Relaxed structures: Pb2CdSnTe4

In Pb2CdSnTe4, every Cd atom was replaced by Mg or Zn. Each began in the structure of Pb2CdSnTe4, and the atoms and the lattice relaxed within its symmetry.

Pb2CdSnTe4 (R-3m), relaxed in LDA (VASP):
{"group": "R-3m", "cell": {"a": 4.424, "c": 43.114}, "sites": [["Cd", "3a", 0, 0, 0], ["Pb", "6c", 0, 0, 0.2519], ["Sn", "3b", 0, 0, 0.5], ["Te", "6c", 0, 0, 0.1253], ["Te", "6c", 0, 0, 0.3701]]}

Pb2CdSnTe4 (R-3m), relaxed in PBE0 (our DFT code):
{"group": "R-3m", "cell": {"a": 4.505, "c": 44.036}, "sites": [["Cd", "3a", 0, 0, 0], ["Pb", "6c", 0, 0, 0.2518], ["Sn", "3b", 0, 0, 0.5], ["Te", "6c", 0, 0, 0.1253], ["Te", "6c", 0, 0, 0.3705]]}

Pb2MgSnTe4 (R-3m), relaxed in LDA (VASP):
{"group": "R-3m", "cell": {"a": 4.407, "c": 43.244}, "sites": [["Mg", "3a", 0, 0, 0], ["Pb", "6c", 0, 0, 0.2522], ["Sn", "3b", 0, 0, 0.5], ["Te", "6c", 0, 0, 0.1251], ["Te", "6c", 0, 0, 0.3693]]}

Pb2MgSnTe4 (R-3m), relaxed in PBE0 (our DFT code):
{"group": "R-3m", "cell": {"a": 4.476, "c": 44.109}, "sites": [["Mg", "3a", 0, 0, 0], ["Pb", "6c", 0, 0, 0.2523], ["Sn", "3b", 0, 0, 0.5], ["Te", "6c", 0, 0, 0.1251], ["Te", "6c", 0, 0, 0.3693]]}

Pb2MgSnTe4 (R-3m), relaxed in HSE06 (our DFT code):
{"group": "R-3m", "cell": {"a": 4.476, "c": 44.075}, "sites": [["Mg", "3a", 0, 0, 0], ["Pb", "6c", 0, 0, 0.2522], ["Sn", "3b", 0, 0, 0.5], ["Te", "6c", 0, 0, 0.1251], ["Te", "6c", 0, 0, 0.3693]]}

Pb2ZnSnTe4 (R-3m), unstable to distortion according to a learned potential, relaxed in LDA (VASP):
{"group": "R-3m", "cell": {"a": 4.343, "c": 43.033}, "sites": [["Pb", "6c", 0, 0, 0.2539], ["Sn", "3b", 0, 0, 0.5], ["Te", "6c", 0, 0, 0.1244], ["Te", "6c", 0, 0, 0.367], ["Zn", "3a", 0, 0, 0]]}

Pb2ZnSnTe4 (R-3m), unstable to distortion according to a learned potential, relaxed in HSE06 (our DFT code):
{"group": "R-3m", "cell": {"a": 4.432, "c": 43.795}, "sites": [["Pb", "6c", 0, 0, 0.2535], ["Sn", "3b", 0, 0, 0.5], ["Te", "6c", 0, 0, 0.1246], ["Te", "6c", 0, 0, 0.3675], ["Zn", "3a", 0, 0, 0]]}

Pb2ZnSnTe4 (R-3m), held on the lattice of Pb2CdSnTe4, relaxed in r2SCAN (our DFT code):
{"group": "R-3m", "cell": {"a": 4.511, "c": 44.155}, "sites": [["Pb", "6c", 0, 0, 0.2535], ["Sn", "3b", 0, 0, 0.5], ["Te", "6c", 0, 0, 0.1246], ["Te", "6c", 0, 0, 0.3676], ["Zn", "3a", 0, 0, 0]]}

Pb2ZnSnTe4 (R-3m), held on the lattice of Pb2CdSnTe4, relaxed in PBEsol (our DFT code):
{"group": "R-3m", "cell": {"a": 4.452, "c": 43.475}, "sites": [["Pb", "6c", 0, 0, 0.2537], ["Sn", "3b", 0, 0, 0.5], ["Te", "6c", 0, 0, 0.1245], ["Te", "6c", 0, 0, 0.3672], ["Zn", "3a", 0, 0, 0]]}

Pb2ZnSnTe4 (R-3m), held on the lattice of Pb2CdSnTe4, relaxed in LDA (VASP):
{"group": "R-3m", "cell": {"a": 4.419, "c": 43.141}, "sites": [["Pb", "6c", 0, 0, 0.2538], ["Sn", "3b", 0, 0, 0.5], ["Te", "6c", 0, 0, 0.1244], ["Te", "6c", 0, 0, 0.3671], ["Zn", "3a", 0, 0, 0]]}

Pb2ZnSnTe4 (R-3m), held on the lattice of Pb2CdSnTe4, relaxed in HSE06 (our DFT code):
{"group": "R-3m", "cell": {"a": 4.503, "c": 44.014}, "sites": [["Pb", "6c", 0, 0, 0.2534], ["Sn", "3b", 0, 0, 0.5], ["Te", "6c", 0, 0, 0.1246], ["Te", "6c", 0, 0, 0.3676], ["Zn", "3a", 0, 0, 0]]}
